Crystal record: Cs2Pb2F3Br3 (Pmm2)

Cs2Pb2F3Br3 was modelled from Cs2Pb2Cl3Br3 (Pmm2; itself made from CsPbCl3 by substitution) by replacing Cl by F.

VASP relaxed the cell in PBEsol, with PBE PAW potentials (F, Br, Cs_sv, Pb_d), a 520 eV cutoff, Gaussian smearing of 0.02 eV. That geometry also served for the hybrid HSE06@PBE (GPAW).

Computing times, on virtual CPUs of a shared server
Method | k-points | One run
PBEsol (VASP) | 5×3×3 | not given
rSCAN (VASP) | 5×3×3 | not given
HSE06@PBE (GPAW) | 3×2×2 | 2 min on 4 CPUs
One run is the wall time to compute the 10-atom cell from scratch, at fixed geometry with those k-points, plus any analysis of its bands, orbitals and charges, which differs between methods.

An atom moved by 1.1 Å as the cell relaxed, so its bonds may not be those that it was built with. A machine-learned potential finds that this structure, once disturbed, distorts and gains at least 39 meV per atom. The HSE06@PBE k-mesh misses a band edge, which was reached by a step of 0.18 eV along the PBEsol bands. Spin-orbit coupling is left out of the properties listed below, though the crystal holds Pb. The formation energy's elemental references include the Br2 molecule.

data_Cs2Pb2F3Br3
_symmetry_space_group_name_H-M 'Pmm2'
_symmetry_Int_Tables_number 25
_cell_length_a 5.124
_cell_length_b 7.469
_cell_length_c 8.169
_cell_angle_alpha 90
_cell_angle_beta 90
_cell_angle_gamma 90
loop_
_atom_site_label
_atom_site_fract_x
_atom_site_fract_y
_atom_site_fract_z
F1 0 0 0.6174
F2 0.5 0.2054 0.8085
Br1 0.5 0.2403 0.2463
Br2 0 0.5 0.8182
Cs1 0 0 0.9747
Cs2 0 0.5 0.4097
Pb1 0.5 0 0.6049
Pb2 0.5 0.5 0.9654

Band gap (eV): PBEsol gives 2.81, HSE06@PBE gives 3.66
Formation energy (eV/atom): PBEsol gives −1.892
Volume per atom (Å³): PBEsol gives 31.26
Harmonic-mean hole mass (m_e): PBEsol gives 0.89

In PBEsol the gap is nearly direct; the valence edge is mainly Br p and Pb s; the conduction edge is mainly Pb p. The machine-learned potential SevenNet-l3i5 disagrees on the volume per atom, giving 34.45 Å³.

At 0 K, the machine-learned potential SevenNet-l3i5 finds it unstable, with imaginary vibration at the zone centre (down to 139i cm⁻¹).